Monoclinic SnHgSe2 from first principles

The starting structure is that of InSe (C2/m), with In replaced by equal parts of Hg and Sn in one ordered arrangement.

How was it computed?
The geometry is from PBE+D3(BJ) (VASP, 450 eV cutoff) under symmetry constraints. Single-point runs followed with the hybrid HSE06 (PySCF). Values from the machine-learned potential PET-OMat-S+D3(BJ) follow a separate relaxation.

Computing times, on virtual CPUs of a shared server
Method | k-points | One run
PBE+D3(BJ) (VASP) | 8×8×7 | not given
r2SCAN+D3(BJ) (GPAW) | 8×8×7 | 4.4 min on 6 CPUs
HSE06 (PySCF) | 5×5×4 | not given
PET-OMat-S+D3(BJ) | n/a | under 1 s on 1 CPU
One run is the wall time to compute the 4-atom cell from scratch, at fixed geometry with those k-points, plus any analysis of its bands, orbitals and charges, which differs between methods.

The HSE06 k-mesh misses a band edge, which was reached by a step of 0.26 eV along the PBE+D3(BJ) bands. Spin-orbit coupling is left out of the properties listed below, though the crystal holds Hg.

Where are the atoms?
data_SnHgSe2
_symmetry_space_group_name_H-M 'Cm'
_symmetry_Int_Tables_number 8
_cell_length_a 11.742
_cell_length_b 4.118
_cell_length_c 4.634
_cell_angle_alpha 90
_cell_angle_beta 110.11
_cell_angle_gamma 90
loop_
_atom_site_label
_atom_site_fract_x
_atom_site_fract_y
_atom_site_fract_z
Se1 0.3335 0 0.3595
Se2 0.6528 0 0.626
Sn1 0.1138 0 0.9503
Hg1 0.8999 0 0.0642

What does the calculation predict?
Property | PBE+D3(BJ) | HSE06 | PET-OMat-S+D3(BJ)
Band gap (eV) | 0.03 | 0.49 | n/a
Formation energy (eV/atom) | −0.252 | n/a | −0.254
Volume per atom (Å³) | 26.30 | n/a | 26.70
Bulk modulus (GPa) | 30 | n/a | 25
Shear modulus (GPa) | 15 | n/a | 12
Highest TO phonon at Γ (cm⁻¹) | 207 | n/a | 205

What is known of its stability?
At 0 K, PBE+D3(BJ) finds no imaginary vibration at the zone centre.